Relaxed structures: SnGeSeTe

A uniaxial stress strained SnGeSeTe along [010]. Positive strain is tensile. Indices refer to the conventional cell of the ordered crystal (P21/m). The atoms and the rest of the lattice relaxed, so that the only stress is the imposed one.

SnGeSeTe (P21/m), relaxed in r2SCAN+rVV10 (our DFT code):
{"group": "P2_1/m", "cell": {"a": 4.822, "b": 4.096, "c": 11.406, "beta": 90.52}, "sites": [["Ge", "2e", 0.1434, 0.75, 0.1028], ["Se", "2e", 0.4758, 0.25, 0.1341], ["Sn", "2e", 0.4202, 0.75, 0.6294], ["Te", "2e", 0.004, 0.75, 0.3393]]}

SnGeSeTe (P21/m), relaxed in rVV10 (our DFT code):
{"group": "P2_1/m", "cell": {"a": 4.871, "b": 4.209, "c": 11.642, "beta": 90.75}, "sites": [["Ge", "2e", 0.1502, 0.75, 0.103], ["Se", "2e", 0.4867, 0.25, 0.1328], ["Sn", "2e", 0.4098, 0.75, 0.6294], ["Te", "2e", 0.0163, 0.75, 0.3411]]}

SnGeSeTe (P21/m), relaxed in optB88-vdW (VASP):
{"group": "P2_1/m", "cell": {"a": 4.797, "b": 4.183, "c": 11.59, "beta": 90.61}, "sites": [["Ge", "2e", 0.147, 0.75, 0.1029], ["Se", "2e", 0.489, 0.25, 0.1333], ["Sn", "2e", 0.4184, 0.75, 0.6287], ["Te", "2e", 0.0148, 0.75, 0.3415]]}

SnGeSeTe (P21/m), relaxed in LDA (CP2K):
{"group": "P2_1/m", "cell": {"a": 4.714, "b": 4.069, "c": 11.032, "beta": 91.03}, "sites": [["Ge", "2e", 0.1548, 0.75, 0.0864], ["Se", "2e", 0.4844, 0.25, 0.1298], ["Sn", "2e", 0.4041, 0.75, 0.6237], ["Te", "2e", 0.0176, 0.75, 0.3363]]}

SnGeSeTe (P21/m), -1% uniaxial strain along [010], relaxed in r2SCAN+rVV10 (our DFT code):
{"group": "P2_1/m", "cell": {"a": 4.865, "b": 4.054, "c": 11.405, "beta": 90.62}, "sites": [["Ge", "2e", 0.1444, 0.75, 0.1025], ["Se", "2e", 0.476, 0.25, 0.1343], ["Sn", "2e", 0.4175, 0.75, 0.629], ["Te", "2e", 0.0044, 0.75, 0.3389]]}

SnGeSeTe (P21/m), -1% uniaxial strain along [010], relaxed in rVV10 (our DFT code):
{"group": "P2_1/m", "cell": {"a": 4.915, "b": 4.167, "c": 11.636, "beta": 90.77}, "sites": [["Ge", "2e", 0.1519, 0.75, 0.1025], ["Se", "2e", 0.4871, 0.25, 0.1332], ["Sn", "2e", 0.4071, 0.75, 0.6288], ["Te", "2e", 0.0166, 0.75, 0.3407]]}

SnGeSeTe (P21/m), -1% uniaxial strain along [010], relaxed in optB88-vdW (VASP):
{"group": "P2_1/m", "cell": {"a": 4.839, "b": 4.141, "c": 11.583, "beta": 90.71}, "sites": [["Ge", "2e", 0.1486, 0.75, 0.102], ["Se", "2e", 0.4896, 0.25, 0.1336], ["Sn", "2e", 0.415, 0.75, 0.628], ["Te", "2e", 0.0158, 0.75, 0.3409]]}

SnGeSeTe (P21/m), -1% uniaxial strain along [010], relaxed in LDA (CP2K):
{"group": "P2_1/m", "cell": {"a": 4.747, "b": 4.029, "c": 11.032, "beta": 91.12}, "sites": [["Ge", "2e", 0.1564, 0.75, 0.0859], ["Se", "2e", 0.4858, 0.25, 0.1302], ["Sn", "2e", 0.4014, 0.75, 0.623], ["Te", "2e", 0.0188, 0.75, 0.3359]]}

SnGeSeTe (P21/m), +1% uniaxial strain along [010], relaxed in r2SCAN+rVV10 (our DFT code):
{"group": "P2_1/m", "cell": {"a": 4.787, "b": 4.136, "c": 11.412, "beta": 90.44}, "sites": [["Ge", "2e", 0.1424, 0.75, 0.1032], ["Se", "2e", 0.4751, 0.25, 0.1338], ["Sn", "2e", 0.4226, 0.75, 0.6299], ["Te", "2e", 0.0033, 0.75, 0.3395]]}

SnGeSeTe (P21/m), +1% uniaxial strain along [010], relaxed in rVV10 (our DFT code):
{"group": "P2_1/m", "cell": {"a": 4.832, "b": 4.251, "c": 11.662, "beta": 90.61}, "sites": [["Ge", "2e", 0.1489, 0.75, 0.1038], ["Se", "2e", 0.4863, 0.25, 0.1323], ["Sn", "2e", 0.4132, 0.75, 0.6305], ["Te", "2e", 0.0153, 0.75, 0.3415]]}

SnGeSeTe (P21/m), +1% uniaxial strain along [010], relaxed in optB88-vdW (VASP):
{"group": "P2_1/m", "cell": {"a": 4.759, "b": 4.225, "c": 11.597, "beta": 90.53}, "sites": [["Ge", "2e", 0.1454, 0.75, 0.1036], ["Se", "2e", 0.4885, 0.25, 0.1328], ["Sn", "2e", 0.4214, 0.75, 0.6295], ["Te", "2e", 0.0142, 0.75, 0.342]]}

SnGeSeTe (P21/m), +1% uniaxial strain along [010], relaxed in LDA (CP2K):
{"group": "P2_1/m", "cell": {"a": 4.679, "b": 4.111, "c": 11.025, "beta": 90.99}, "sites": [["Ge", "2e", 0.1543, 0.75, 0.0864], ["Se", "2e", 0.4835, 0.25, 0.1294], ["Sn", "2e", 0.4053, 0.75, 0.624], ["Te", "2e", 0.0177, 0.75, 0.3367]]}

SnGeSeTe (P21/m), +2% uniaxial strain along [010], relaxed in r2SCAN+rVV10 (our DFT code):
{"group": "P2_1/m", "cell": {"a": 4.745, "b": 4.177, "c": 11.414, "beta": 90.38}, "sites": [["Ge", "2e", 0.1415, 0.75, 0.1038], ["Se", "2e", 0.4752, 0.25, 0.1335], ["Sn", "2e", 0.4254, 0.75, 0.6304], ["Te", "2e", 0.0028, 0.75, 0.34]]}

SnGeSeTe (P21/m), +2% uniaxial strain along [010], relaxed in rVV10 (our DFT code):
{"group": "P2_1/m", "cell": {"a": 4.79, "b": 4.293, "c": 11.668, "beta": 90.53}, "sites": [["Ge", "2e", 0.1472, 0.75, 0.1049], ["Se", "2e", 0.486, 0.25, 0.1319], ["Sn", "2e", 0.4163, 0.75, 0.6314], ["Te", "2e", 0.0149, 0.75, 0.3423]]}

SnGeSeTe (P21/m), +2% uniaxial strain along [010], relaxed in optB88-vdW (VASP):
{"group": "P2_1/m", "cell": {"a": 4.719, "b": 4.267, "c": 11.606, "beta": 90.45}, "sites": [["Ge", "2e", 0.1437, 0.75, 0.1047], ["Se", "2e", 0.4878, 0.25, 0.1325], ["Sn", "2e", 0.4247, 0.75, 0.6303], ["Te", "2e", 0.0134, 0.75, 0.3428]]}

SnGeSeTe (P21/m), +2% uniaxial strain along [010], relaxed in LDA (CP2K):
{"group": "P2_1/m", "cell": {"a": 4.647, "b": 4.151, "c": 11.023, "beta": 90.88}, "sites": [["Ge", "2e", 0.1529, 0.75, 0.0872], ["Se", "2e", 0.4824, 0.25, 0.1289], ["Sn", "2e", 0.4083, 0.75, 0.6251], ["Te", "2e", 0.0163, 0.75, 0.337]]}

SnGeSeTe (P21/m), +2% uniaxial strain along [010], other dimensions held, relaxed in r2SCAN+rVV10 (our DFT code):
{"group": "P2_1/m", "cell": {"a": 4.824, "b": 4.177, "c": 11.405, "beta": 90.54}, "sites": [["Ge", "2e", 0.1437, 0.75, 0.1036], ["Se", "2e", 0.472, 0.25, 0.1336], ["Sn", "2e", 0.4188, 0.75, 0.6309], ["Te", "2e", 0.0018, 0.75, 0.3395]]}

SnGeSeTe (P21/m), +2% uniaxial strain along [010], other dimensions held, relaxed in rVV10 (our DFT code):
{"group": "P2_1/m", "cell": {"a": 4.873, "b": 4.293, "c": 11.653, "beta": 90.71}, "sites": [["Ge", "2e", 0.15, 0.75, 0.1041], ["Se", "2e", 0.4827, 0.25, 0.1319], ["Sn", "2e", 0.4096, 0.75, 0.6316], ["Te", "2e", 0.0139, 0.75, 0.3414]]}

SnGeSeTe (P21/m), +2% uniaxial strain along [010], other dimensions held, relaxed in optB88-vdW (VASP):
{"group": "P2_1/m", "cell": {"a": 4.798, "b": 4.267, "c": 11.588, "beta": 90.62}, "sites": [["Ge", "2e", 0.1466, 0.75, 0.1039], ["Se", "2e", 0.4849, 0.25, 0.1324], ["Sn", "2e", 0.4176, 0.75, 0.6306], ["Te", "2e", 0.0127, 0.75, 0.342]]}

SnGeSeTe (P21/m), +2% uniaxial strain along [010], other dimensions held, relaxed in LDA (CP2K):
{"group": "P2_1/m", "cell": {"a": 4.711, "b": 4.151, "c": 11.029, "beta": 91.01}, "sites": [["Ge", "2e", 0.1565, 0.75, 0.0858], ["Se", "2e", 0.4809, 0.25, 0.1287], ["Sn", "2e", 0.402, 0.75, 0.6254], ["Te", "2e", 0.0164, 0.75, 0.336]]}
